Hf3Zr3CN (P312)

Hf3Zr3CN was modelled from Hf3N (P6322) by replacing 50% of the N by C in an ordered pattern, then making a 2 + 2 superlattice of Hf and Zr (0001) planes.

r2SCAN: meta-GGA DFT (VASP), gave the structure
PBEsol: plane-wave DFT (Quantum ESPRESSO), relaxed for itself
PET-OMAD-S: machine-learned potential, relaxed for itself
MS-B86bl: meta-GGA DFT (VASP), at the r2SCAN geometry

Computing times, on virtual CPUs of a shared Intel Xeon server
Method | k-points | One run
r2SCAN (VASP) | 7×7×3 | not given
r2SCAN (GPAW) | 7×7×3 | 71 min on 8 CPUs
PBEsol (Quantum ESPRESSO) | 7×7×3 | not given
MS-B86bl (VASP) | 7×7×3 | not given
PET-OMAD-S | n/a | under 1 s on 1 CPU
One run is the wall time to compute the 16-atom cell from scratch, at fixed geometry with those k-points, plus any analysis of its bands, orbitals and charges, which differs between methods.

The formation energy's elemental references include diamond-cubic C. MS-B86bl is a meta-GGA “made simple”, meant for molecules on metals. The density of states is a broadened average over interpolated bands, and can be 20% or more from the value at the Fermi level itself.

{"space_group": "P312 (No. 149)", "abc_angstrom": [5.649, 5.649, 10.532], "angles": [90, 90, 120], "sites": [["C", "1c", 0.3333, 0.6667, 0], ["C", "1d", 0.3333, 0.6667, 0.5], ["N", "2i", 0.6667, 0.3333, 0.2566], ["Zr", "6l", 0.6532, 0.0007, 0.1279], ["Hf", "6l", 0.3481, 0.0009, 0.3761]]}

Property | r2SCAN | PBEsol | PET-OMAD-S | MS-B86bl
Formation energy (eV/atom) | −0.793 | −0.744 | −0.771 | n/a
Volume per atom (Å³) | 18.19 | 17.72 | 17.55 | n/a
Bulk modulus (GPa) | n/a | n/a | 127 | n/a
Density of states within 0.4 eV of E_F (states/eV per atom) | 0.67 | 0.78 | n/a | 0.74

It has no band gap in r2SCAN, and the states at the Fermi level are mainly Zr d and Hf d.

At 0 K, PET-OMAD-S finds no imaginary vibration in a supercell of 64 atoms.